Magnetic moments of NbV3In2B (Fd-3m)

The starting structure is that of Nb4Rh2C (Fd-3m), with the Nb on one of its sites replaced by V, Rh replaced by In, and C replaced by B.

Method
VASP relaxed the atoms and the lattice in PBE, with PBE PAW potentials (B, V_pv, Nb_pv, In_d), a 520 eV cutoff, Gaussian smearing of 0.1 eV and 4×4×4 k-points along the computed cell's own vectors. The spins are collinear and spin–orbit coupling is left out, so no moment has an orbital part. An atom's moment is the part within a sphere round it, so the atoms' moments needn't add up to the cell's.

Computing times, on virtual CPUs of a shared Intel Xeon server
Method | k-points | Work | Runs | Total CPU time
PBE (VASP) | 4×4×4 | 1 cell of 28 atoms, relaxed | 4 | 4.9 h
A total includes any relaxation, mostly from another method's geometry, and further runs for band edges, spin states, other properties or references, whose cells and meshes can differ.

The PBE formation energy is against the pure elements, each relaxed by the same method, and has no fitted corrections. In a test on known compounds, such values lay typically 0.05 eV per atom from measured enthalpies, and over 0.18 in one case of ten.

Structure
The crystal is cubic (Fd-3m). Its 28-atom cell in POSCAR format:
NbV3In2B
1.0
0 6.0526 6.0526
6.0526 0 6.0526
6.0526 6.0526 0
B V Nb In
4 12 4 8
Direct
0.125 0.625 0.625
0.625 0.125 0.625
0.625 0.625 0.125
0.625 0.625 0.625
0.2989 0.2989 0.7011
0.7011 0.7011 0.2989
0.2989 0.7011 0.2989
0.7011 0.2989 0.7011
0.7011 0.2989 0.2989
0.2989 0.7011 0.7011
0.9511 0.9511 0.5489
0.5489 0.5489 0.9511
0.9511 0.5489 0.9511
0.5489 0.9511 0.5489
0.5489 0.9511 0.9511
0.9511 0.5489 0.5489
0.625 0.125 0.125
0.125 0.625 0.125
0.125 0.125 0.625
0.125 0.125 0.125
0.3009 0.8997 0.8997
0.8997 0.3009 0.8997
0.8997 0.8997 0.3009
0.8997 0.8997 0.8997
0.9491 0.3503 0.3503
0.3503 0.9491 0.3503
0.3503 0.3503 0.9491
0.3503 0.3503 0.3503

Spin moments in μB, in the same order of atoms:
PBE: 0.00 0.00 0.00 0.00 0.00 0.00 0.00 0.00 0.00 0.00 0.00 0.00 0.00 0.00 0.00 0.00 0.00 0.00 0.00 0.00 0.00 0.00 0.00 0.00 0.00 0.00 0.00 0.00

Results
Net spin moment of the 28-atom cell: PBE gives 0.00 μB
Formation energy: PBE gives 0.244 eV/atom
Volume: PBE gives 15.84 Å³ per atom

In PBE the state given has no atom with a moment of 0.1 μB or more, and no gap or one of under 0.1 eV. Its spins started with sizes of 2.5 μB on V. The crystal was first relaxed from a start with parallel spins, and two other patterns of signs were then tried at that geometry. Both ended with much the same moments as the first. An order that wasn't tried may lie lower. The relaxation kept the symmetry of the atoms and their starting spins. Any distortions of under 0.02 Å were then averaged out.

As the formation energy is positive, the crystal is unstable against its elements in this method.